Relaxed structures: NiGe

A uniaxial stress strained NiGe along [100]. Positive strain is tensile. The atoms and the rest of the lattice relaxed, so that the only stress is the imposed one.

NiGe (Pnma), -0.75% uniaxial strain along [100], relaxed in PBE (GPAW):
{"group": "Pnma", "cell": {"a": 5.35, "b": 3.498, "c": 5.843}, "sites": [["Ge", "4c", 0.19, 0.25, 0.4116], ["Ni", "4c", 0.0058, 0.25, 0.809]]}

NiGe (Pnma), -0.75% uniaxial strain along [100], relaxed in PBEsol (VASP):
{"group": "Pnma", "cell": {"a": 5.289, "b": 3.464, "c": 5.745}, "sites": [["Ge", "4c", 0.1893, 0.25, 0.4103], ["Ni", "4c", 0.0071, 0.25, 0.8104]]}

NiGe (Pnma), -1.5% uniaxial strain along [100], relaxed in PBE (GPAW):
{"group": "Pnma", "cell": {"a": 5.31, "b": 3.514, "c": 5.852}, "sites": [["Ge", "4c", 0.19, 0.25, 0.411], ["Ni", "4c", 0.006, 0.25, 0.8084]]}

NiGe (Pnma), -1.5% uniaxial strain along [100], relaxed in PBEsol (VASP):
{"group": "Pnma", "cell": {"a": 5.249, "b": 3.48, "c": 5.751}, "sites": [["Ge", "4c", 0.1892, 0.25, 0.4095], ["Ni", "4c", 0.0073, 0.25, 0.8099]]}

NiGe (Pnma), -2.25% uniaxial strain along [100], relaxed in PBE (GPAW):
{"group": "Pnma", "cell": {"a": 5.269, "b": 3.532, "c": 5.859}, "sites": [["Ge", "4c", 0.1901, 0.25, 0.4102], ["Ni", "4c", 0.0062, 0.25, 0.8078]]}

NiGe (Pnma), -2.25% uniaxial strain along [100], relaxed in PBEsol (VASP):
{"group": "Pnma", "cell": {"a": 5.209, "b": 3.499, "c": 5.756}, "sites": [["Ge", "4c", 0.1893, 0.25, 0.4086], ["Ni", "4c", 0.0075, 0.25, 0.8094]]}

NiGe (Pnma), -2.25% uniaxial strain along [100], other dimensions held, relaxed in PBE (GPAW):
{"group": "Pnma", "cell": {"a": 5.269, "b": 3.484, "c": 5.835}, "sites": [["Ge", "4c", 0.189, 0.25, 0.4114], ["Ni", "4c", 0.0066, 0.25, 0.8091]]}

NiGe (Pnma), -2.25% uniaxial strain along [100], other dimensions held, relaxed in PBEsol (VASP):
{"group": "Pnma", "cell": {"a": 5.209, "b": 3.448, "c": 5.739}, "sites": [["Ge", "4c", 0.1883, 0.25, 0.4101], ["Ni", "4c", 0.0078, 0.25, 0.8105]]}
